Trigonal VCr2Ta3C6 from first principles

VCr2Ta3C6 was derived from VTaC2 (P-6; itself made from TaN by substitution) by replacing 66.7% of the V by Cr in an ordered pattern.

Method
The geometry is from PBE (GPAW, 550 eV cutoff) under symmetry constraints. Values from the machine-learned potential PET-OMat-S and LDA (VASP) follow a separate relaxation.

Computing times, on virtual CPUs of a shared server
Method | k-points | One run
PBE (GPAW) | 7×7×6 | 2.2 min on 8 CPUs
LDA (VASP) | 7×7×6 | not given
PET-OMat-S | n/a | under 1 s on 1 CPU
One run is the wall time to compute the 12-atom cell from scratch, at fixed geometry with those k-points, plus any analysis of its bands, orbitals and charges, which differs between methods.

The density of states is a broadened average over interpolated bands, and can be 20% or more from the value at the Fermi level itself. The properties listed below are for a state with no moment on Cr. The formation energy's elemental references include diamond-cubic C.

Structure
The crystal is trigonal (P3). Its primitive cell in extended XYZ format, in Å:
12
Lattice="0 -4.4306 2.558 0 4.4306 2.558 -5.7273 0 0" pbc="T T T"
C -0.028 -1.604 1.021
C -0.028 -0.082 3.216
C -0.028 -2.745 3.437
C -2.844 -1.788 1.121
C -2.844 -0.077 3.007
C -2.844 -2.565 3.546
Cr -5.673 0 0
Cr -1.441 -1.477 2.558
V -4.331 -1.477 2.558
Ta -1.421 1.477 2.558
Ta -2.855 0 0
Ta -4.301 1.477 2.558

Stability
At 0 K, PET-OMat-S finds no imaginary vibration in a supercell of 48 atoms. In PBE it is unstable against its elements.

Properties
Method | Formation energy (eV/atom) | Volume per atom (Å³) | Bulk modulus (GPa) | Density of states within 0.4 eV of E_F (states/eV per atom)
PBE | 0.054 | 10.82 | n/a | 0.48
PET-OMat-S | 0.045 | 10.73 | 287 | n/a
LDA | 0.067 | 10.31 | n/a | 0.46

It has no band gap in PBE, and the states at the Fermi level are mainly Cr d and Ta d.